Cs4CdPb3Br12 (Im-3m)

This crystal was derived from CsPbBr3 (Pm-3m) by replacing 25% of the Pb by Cd in an ordered pattern.

Structure relaxed by r2SCAN in the program VASP. Also run on that structure: the hybrid HSE06@PBE (GPAW). Relaxed separately: PBEsol (VASP) and the machine-learned potential PET-OMat-S.

Computing times, on virtual CPUs of a shared Intel Xeon server
Method | k-points | One run
r2SCAN (VASP) | 3×3×3 | not given
r2SCAN (GPAW) | 3×3×3 | 22 min on 6 CPUs
PBEsol (VASP) | 3×3×3 | not given
HSE06@PBE (GPAW) | 2×2×2 | 2.9 min on 8 CPUs
PET-OMat-S | n/a | under 1 s on 1 CPU
One run is the wall time to compute the 20-atom cell from scratch, at fixed geometry with those k-points, plus any analysis of its bands, orbitals and charges, which differs between methods.

A machine-learned potential finds that this structure, once disturbed, distorts and gains at least 10 meV per atom. Spin-orbit coupling is left out of the properties listed below, though the crystal holds Pb. The formation energy's elemental references include the Br2 molecule.

The crystal is cubic, Im-3m (No. 229), with a = 11.679 Å. Its sites are Br 12e (0, 0, 0.2402), 12d (0, 1/4, 1/2); Cs 8c (1/4, 1/4, 1/4); Cd 2a (0, 0, 0); Pb 6b (0, 0, 1/2). Cd has 6 Br at 2.81 Å; Pb has 6 Br at 2.92 to 3.03 Å.

At 0 K, PET-OMat-S finds it unstable, with imaginary vibration at the zone centre (down to 28i cm⁻¹).

Property | r2SCAN | HSE06@PBE | PBEsol | PET-OMat-S
Band gap (eV) | 1.99 | 2.17 | 1.40 | n/a
Formation energy (eV/atom) | −1.589 | n/a | −1.393 | −1.422
Volume per atom (Å³) | 39.82 | n/a | 38.54 | 41.29
Bulk modulus (GPa) | n/a | n/a | n/a | 20
Harmonic-mean electron mass (m_e) | 0.301 | n/a | 0.279 | n/a

In r2SCAN the gap is indirect; the valence edge is mainly Br p and Pb s; the conduction edge is mainly Cd s and Pb p.